Crystal record: Si2Te3 (P-31m)

Si2Te3 was derived from Ge2Te3 (P-31m) by replacing Ge by Si.

Structure relaxed by r2SCAN+rVV10 in the program VASP. Relaxed separately: LDA (VASP).

Computing times, on virtual CPUs of a shared Intel Xeon server
Method | k-points | One run
r2SCAN+rVV10 (VASP) | 5×5×4 | 6.3 min on 8 CPUs
LDA (VASP) | 5×5×4 | 88 s on 1 CPU
MS0 (VASP) | 5×5×4 | 7.9 min on 1 CPU
LAK (VASP) | 5×5×4 | 14 min on 1 CPU
HSE06 (VASP) | 6×6×4 | 12 min on 16 CPUs
One run is the wall time to compute the 10-atom cell from scratch, at fixed geometry with those k-points, plus any analysis of its bands, orbitals and charges, which differs between methods. HSE06 (VASP) takes its exact exchange from every second k-point along each axis.

The density of states is a broadened average over interpolated bands, and can be 20% or more from the value at the Fermi level itself.

The crystal is trigonal (P-31m). Its primitive cell in extended XYZ format, in Å:
10
Lattice="0 3.3977 -5.885 0 3.3977 5.885 7.0849 0 0" pbc="T T T"
Si 0 3.398 1.962
Si 0 3.398 -1.962
Si 1.143 0 0
Si 5.942 0 0
Te 1.819 1.211 -2.098
Te 5.266 2.187 -3.787
Te 1.819 1.211 2.098
Te 5.266 2.187 3.787
Te 1.819 4.373 0
Te 5.266 2.422 0

Formation energy (eV/atom): r2SCAN+rVV10 gives 0.007, LDA gives 0.006
Volume per atom (Å³): r2SCAN+rVV10 gives 28.33, LDA gives 26.67
Density of states within 0.4 eV of E_F (states/eV per atom): r2SCAN+rVV10 gives 0.29, LDA gives 0.29

It has no band gap in r2SCAN+rVV10, and the states at the Fermi level are mainly Te p and Si s. It has none in HSE06 either.